Relaxed structures: Ge3C

A uniaxial stress strained Ge3C along [11-20]. Positive strain is tensile. The atoms and the rest of the lattice relaxed, so that the only stress is the imposed one.

Ge3C (P3m1), -0.8% uniaxial strain along [11-20], relaxed in PBEsol (GPAW):
{"group": "Cm", "cell": {"a": 6.276, "b": 3.581, "c": 12.119, "beta": 90.02}, "sites": [["C", "2a", 0.0002, 0, 0.0733], ["C", "2a", 0.3322, 0, 0.8616], ["Ge", "2a", 0.0008, 0, 0.6079], ["Ge", "2a", 0.1672, 0.5, 0.1198], ["Ge", "2a", 0.1688, 0.5, 0.3226], ["Ge", "2a", 0.3318, 0, 0.6962], ["Ge", "2a", 0.4991, 0.5, 0.909], ["Ge", "2a", 0.5, 0.5, 0.4095]]}

Ge3C (P3m1), -1.6% uniaxial strain along [11-20], relaxed in PBEsol (GPAW):
{"group": "Cm", "cell": {"a": 6.292, "b": 3.552, "c": 12.133, "beta": 90.04}, "sites": [["C", "2a", 0.0002, 0, 0.0733], ["C", "2a", 0.3313, 0, 0.8617], ["Ge", "2a", 0.0014, 0, 0.6078], ["Ge", "2a", 0.1675, 0.5, 0.1196], ["Ge", "2a", 0.1706, 0.5, 0.3222], ["Ge", "2a", 0.3306, 0, 0.6966], ["Ge", "2a", 0.4983, 0.5, 0.9091], ["Ge", "2a", 0.5, 0.5, 0.4097]]}

Ge3C (P3m1), -2.4% uniaxial strain along [11-20], relaxed in PBEsol (GPAW):
{"group": "Cm", "cell": {"a": 6.306, "b": 3.523, "c": 12.153, "beta": 90.05}, "sites": [["C", "2a", 0.0003, 0, 0.0732], ["C", "2a", 0.3304, 0, 0.8619], ["Ge", "2a", 0.002, 0, 0.6077], ["Ge", "2a", 0.1679, 0.5, 0.1194], ["Ge", "2a", 0.1724, 0.5, 0.3216], ["Ge", "2a", 0.3294, 0, 0.6972], ["Ge", "2a", 0.4976, 0.5, 0.9092], ["Ge", "2a", 0.4999, 0.5, 0.4099]]}

Ge3C (P3m1), -2.4% uniaxial strain along [11-20], other dimensions held, relaxed in PBEsol (GPAW):
{"group": "Cm", "cell": {"a": 6.252, "b": 3.523, "c": 12.113, "beta": 90.0}, "sites": [["C", "2a", 0.3309, 0, 0.8621], ["C", "2a", 0.5, 0.5, 0.0733], ["Ge", "2a", 0.0001, 0, 0.41], ["Ge", "2a", 0.0015, 0, 0.6074], ["Ge", "2a", 0.1676, 0.5, 0.1195], ["Ge", "2a", 0.1713, 0.5, 0.3214], ["Ge", "2a", 0.3302, 0, 0.6972], ["Ge", "2a", 0.4983, 0.5, 0.9092]]}
